Relaxed structures: MoSi

The amount of Ga in MoSi was varied, by putting it in place of one Si atom in cells of 32, 16 and 8 atoms. In each cell the atoms and the lattice relaxed.

MoSi (P213), relaxed in WC (Quantum ESPRESSO):
{"group": "P2_13", "cell": {"a": 4.852}, "sites": [["Mo", "4a", 0.1374, 0.1374, 0.1374], ["Si", "4a", 0.1521, 0.3479, 0.6521]]}

Ga substituting for Si in MoSi (P213), 6.25% Ga, relaxed in r2SCAN (VASP):
{"group": "R3", "cell": {"a": 13.757, "c": 8.453}, "sites": [["Ga", "3a", 0, 0, 0.3984], ["Mo", "3a", 0, 0, 0.1024], ["Mo", "9b", 0.0013, 0.5004, 0.1118], ["Mo", "9b", 0.0062, 0.6287, 0.6294], ["Mo", "9b", 0.0079, 0.1296, 0.635], ["Mo", "9b", 0.0375, 0.2115, 0.9628], ["Mo", "9b", 0.1716, 0.4583, 0.9608], ["Si", "9b", 0.0004, 0.5012, 0.4008], ["Si", "9b", 0.05, 0.8531, 0.2009], ["Si", "9b", 0.0517, 0.3526, 0.1994], ["Si", "9b", 0.1368, 0.1184, 0.8666], ["Si", "9b", 0.1505, 0.7002, 0.1987]]}

Ga substituting for Si in MoSi (P213), 6.25% Ga, relaxed in PBE (VASP):
{"group": "R3", "cell": {"a": 13.809, "c": 8.486}, "sites": [["Ga", "3a", 0, 0, 0.3989], ["Mo", "3a", 0, 0, 0.1021], ["Mo", "9b", 0.0014, 0.5004, 0.1117], ["Mo", "9b", 0.0065, 0.6288, 0.6296], ["Mo", "9b", 0.0083, 0.1299, 0.6353], ["Mo", "9b", 0.0373, 0.2118, 0.9627], ["Mo", "9b", 0.172, 0.4584, 0.9608], ["Si", "9b", 0.0003, 0.5012, 0.4011], ["Si", "9b", 0.0502, 0.8532, 0.2005], ["Si", "9b", 0.0518, 0.3526, 0.1993], ["Si", "9b", 0.1367, 0.1183, 0.8666], ["Si", "9b", 0.1504, 0.7003, 0.1988]]}

Ga substituting for Si in MoSi (P213), 12.5% Ga, relaxed in r2SCAN (VASP):
{"group": "R3", "cell": {"a": 6.88, "c": 16.999}, "sites": [["Ga", "3a", 0, 0, 0.4259], ["Mo", "3a", 0, 0, 0.0703], ["Mo", "3a", 0, 0, 0.5758], ["Mo", "9b", 0.0854, 0.4076, 0.9735], ["Mo", "9b", 0.0917, 0.4173, 0.4773], ["Si", "3a", 0, 0, 0.9257], ["Si", "9b", 0.0344, 0.762, 0.6933], ["Si", "9b", 0.0421, 0.7667, 0.1899]]}

Ga substituting for Si in MoSi (P213), 12.5% Ga, relaxed in PBE (VASP):
{"group": "R3", "cell": {"a": 6.907, "c": 17.065}, "sites": [["Ga", "3a", 0, 0, 0.4256], ["Mo", "3a", 0, 0, 0.07], ["Mo", "3a", 0, 0, 0.5756], ["Mo", "9b", 0.0861, 0.4069, 0.9736], ["Mo", "9b", 0.0923, 0.4169, 0.4774], ["Si", "3a", 0, 0, 0.9254], ["Si", "9b", 0.0343, 0.7629, 0.6933], ["Si", "9b", 0.0417, 0.7673, 0.1902]]}

Ga substituting for Si in MoSi (P213), 25% Ga, relaxed in r2SCAN (VASP):
{"group": "R3", "cell": {"a": 6.883, "c": 8.589}, "sites": [["Ga", "3a", 0, 0, 0.6454], ["Mo", "3a", 0, 0, 0.3459], ["Mo", "9b", 0.0871, 0.6707, 0.5523], ["Si", "9b", 0.0405, 0.2796, 0.1173]]}

Ga substituting for Si in MoSi (P213), 25% Ga, relaxed in PBE (VASP):
{"group": "R3", "cell": {"a": 6.91, "c": 8.627}, "sites": [["Ga", "3a", 0, 0, 0.6456], ["Mo", "3a", 0, 0, 0.3465], ["Mo", "9b", 0.0883, 0.6719, 0.5521], ["Si", "9b", 0.0402, 0.278, 0.1172]]}

Ga substituting for Si in MoSi (P213), 25% Ga, relaxed in WC (Quantum ESPRESSO):
{"group": "R3", "cell": {"a": 6.87, "c": 8.558}, "sites": [["Ga", "3a", 0, 0, 0.6463], ["Mo", "3a", 0, 0, 0.3482], ["Mo", "9b", 0.0891, 0.6739, 0.5514], ["Si", "9b", 0.0397, 0.2771, 0.1171]]}
